Relaxed structures: W2Mo2SeTe7

Shear strain was applied to W2Mo2SeTe7 between [1-100] and [0001]. The strain is the decrease of the right angle between them, in hundredths of a radian. Only the atoms relaxed in the strained cells.

W2Mo2SeTe7 (P3m1), relaxed in rev-vdW-DF2 (Quantum ESPRESSO):
{"group": "P3m1", "cell": {"a": 3.516, "c": 27.978}, "sites": [["Mo", "1a", 0, 0, 0.8789], ["Mo", "1c", "2/3", "1/3", 0.6262], ["Se", "1a", 0, 0, 0.0617], ["Te", "1a", 0, 0, 0.1848], ["Te", "1a", 0, 0, 0.5609], ["Te", "1a", 0, 0, 0.6916], ["Te", "1c", "2/3", "1/3", 0.3074], ["Te", "1c", "2/3", "1/3", 0.4388], ["Te", "1c", "2/3", "1/3", 0.8136], ["Te", "1c", "2/3", "1/3", 0.9443], ["W", "1a", 0, 0, 0.3731], ["W", "1c", "2/3", "1/3", 0.1187]]}

W2Mo2SeTe7 (P3m1), +1.2% shear strain between [1-100] and [0001], relaxed in rev-vdW-DF2 (Quantum ESPRESSO):
{"group": "Cm", "cell": {"a": 6.091, "b": 3.517, "c": 27.974, "beta": 90.69}, "sites": [["Mo", "2a", 0.0029, 0, 0.8788], ["Mo", "2a", 0.3336, 0, 0.6263], ["Se", "2a", 0.4947, 0.5, 0.0617], ["Te", "2a", 0.001, 0, 0.1848], ["Te", "2a", 0.0036, 0, 0.6917], ["Te", "2a", 0.329, 0, 0.3074], ["Te", "2a", 0.3329, 0, 0.8135], ["Te", "2a", 0.3357, 0, 0.4388], ["Te", "2a", 0.3396, 0, 0.9442], ["Te", "2a", 0.4969, 0.5, 0.561], ["W", "2a", 0.331, 0, 0.1187], ["W", "2a", 0.499, 0.5, 0.3731]]}

W2Mo2SeTe7 (P3m1), +2.4% shear strain between [1-100] and [0001], relaxed in rev-vdW-DF2 (Quantum ESPRESSO):
{"group": "Cm", "cell": {"a": 6.091, "b": 3.517, "c": 27.975, "beta": 91.38}, "sites": [["Mo", "2a", 0.0072, 0, 0.8787], ["Mo", "2a", 0.3337, 0, 0.6263], ["Se", "2a", 0.4875, 0.5, 0.0618], ["Te", "2a", 0.0001, 0, 0.1849], ["Te", "2a", 0.0071, 0, 0.6917], ["Te", "2a", 0.3254, 0, 0.3074], ["Te", "2a", 0.3339, 0, 0.8134], ["Te", "2a", 0.3389, 0, 0.4388], ["Te", "2a", 0.3472, 0, 0.9441], ["Te", "2a", 0.4937, 0.5, 0.5609], ["W", "2a", 0.3266, 0, 0.1188], ["W", "2a", 0.4988, 0.5, 0.3731]]}

W2Mo2SeTe7 (P3m1), +3.6% shear strain between [1-100] and [0001], relaxed in rev-vdW-DF2 (Quantum ESPRESSO):
{"group": "Cm", "cell": {"a": 6.092, "b": 3.517, "c": 27.978, "beta": 92.06}, "sites": [["Mo", "2a", 0.0258, 0, 0.8781], ["Mo", "2a", 0.3404, 0, 0.626], ["Se", "2a", 0.4658, 0.5, 0.0625], ["Te", "2a", 0.0173, 0, 0.6915], ["Te", "2a", 0.3149, 0, 0.3077], ["Te", "2a", 0.3355, 0, 0.4391], ["Te", "2a", 0.3491, 0, 0.8127], ["Te", "2a", 0.3695, 0, 0.9434], ["Te", "2a", 0.485, 0.5, 0.1856], ["Te", "2a", 0.4968, 0.5, 0.5607], ["W", "2a", 0.3081, 0, 0.1195], ["W", "2a", 0.4919, 0.5, 0.3733]]}
